Relaxed structures: NbP

In NbP, every Nb atom was replaced by Ta or W. Each began in the structure of NbP, and the atoms and the lattice relaxed within its symmetry.

NbP (P-6m2), relaxed in PW91 (SIESTA):
{"group": "P-6m2", "cell": {"a": 3.342, "c": 3.343}, "sites": [["Nb", "1e", "2/3", "1/3", 0], ["P", "1b", 0, 0, 0.5]]}

WP (P-6m2), relaxed in PW91 (SIESTA):
{"group": "P-6m2", "cell": {"a": 3.26, "c": 3.222}, "sites": [["P", "1b", 0, 0, 0.5], ["W", "1e", "2/3", "1/3", 0]]}

WP (P-6m2), held on the lattice of NbP, relaxed in PBEsol (VASP):
{"group": "P-6m2", "cell": {"a": 3.29, "c": 3.32}, "sites": [["P", "1b", 0, 0, 0.5], ["W", "1e", "2/3", "1/3", 0]]}

WP (P-6m2), held on the lattice of NbP, relaxed in LDA (GPAW):
{"group": "P-6m2", "cell": {"a": 3.275, "c": 3.296}, "sites": [["P", "1b", 0, 0, 0.5], ["W", "1e", "2/3", "1/3", 0]]}

WP (P-6m2), held on the lattice of NbP, relaxed in r2SCAN (VASP):
{"group": "P-6m2", "cell": {"a": 3.332, "c": 3.323}, "sites": [["P", "1b", 0, 0, 0.5], ["W", "1e", "2/3", "1/3", 0]]}

WP (P-6m2), held on the lattice of NbP, relaxed in PW91 (SIESTA):
{"group": "P-6m2", "cell": {"a": 3.342, "c": 3.343}, "sites": [["P", "1b", 0, 0, 0.5], ["W", "1e", "2/3", "1/3", 0]]}
